AgAuHgSnSeTe3 (P1)

AgAuHgSnSeTe3 was modelled from Ag2HgSnSeTe3 (Cm) by replacing 50% of the Ag by Au in an ordered pattern.

How was it computed?
Structure relaxed by PBEsol in our DFT code. Relaxed separately: the machine-learned potential MACE-MPA-0 and r2SCAN (GPAW).

Computing times, on virtual CPUs of a shared AMD EPYC server
Method | k-points | One run
PBEsol (our DFT code) | 6×6×6 | 3.9 min on 1 CPU
r2SCAN (GPAW) | 6×6×6 | not given
HSE06 (our DFT code) | 6×6×6 | 1.9 min on 12 CPUs
HSEsol (our DFT code) | 6×6×6 | 3.2 min on 12 CPUs
MACE-MPA-0 | n/a | under 1 s on 1 CPU
One run is the wall time to compute the 8-atom cell from scratch, at fixed geometry with those k-points, plus any analysis of its bands, orbitals and charges, which differs between methods.

The density of states is a broadened average over interpolated bands, and can be 20% or more from the value at the Fermi level itself. A review of the runs doubts the volume per atom, band gap and formation energy from r2SCAN (GPAW), as this method may have relaxed the cell to another structure than the given one.

What does the calculation predict?
Method | Formation energy (eV/atom) | Volume per atom (Å³) | Bulk modulus (GPa) | Density of states within 0.4 eV of E_F (states/eV per atom)
PBEsol | −0.096 | 31.24 | n/a | 0.19
MACE-MPA-0 | −0.176 | 33.35 | 36 | n/a
r2SCAN | −0.176 | 32.23 | n/a | n/a

It has no band gap in PBEsol. Local-orbital LDA in the program SIESTA has no result, as its relaxation didn't settle in 14 steps. mBEEF in the program VASP has no result, as its relaxation didn't settle in 14 steps.

What is known of its stability?
At 0 K, MACE-MPA-0 finds a vibration that is very soft or unstable.

Where are the atoms?
data_AgAuHgSnSeTe3
_symmetry_space_group_name_H-M 'P1'
_symmetry_Int_Tables_number 1
_cell_length_a 6.321
_cell_length_b 6.336
_cell_length_c 7.643
_cell_angle_alpha 114.24
_cell_angle_beta 113.78
_cell_angle_gamma 90.37
loop_
_atom_site_label
_atom_site_fract_x
_atom_site_fract_y
_atom_site_fract_z
Se1 0.8747 0.8852 0.7662
Au1 0.7699 0.252 0.0052
Ag1 0.2365 0.7682 0.9937
Sn1 0.9952 0.9931 0.5191
Te1 0.3834 0.3791 0.7836
Te2 0.6311 0.1196 0.2439
Te3 0.1269 0.6269 0.2467
Hg1 0.5066 0.5001 0.5141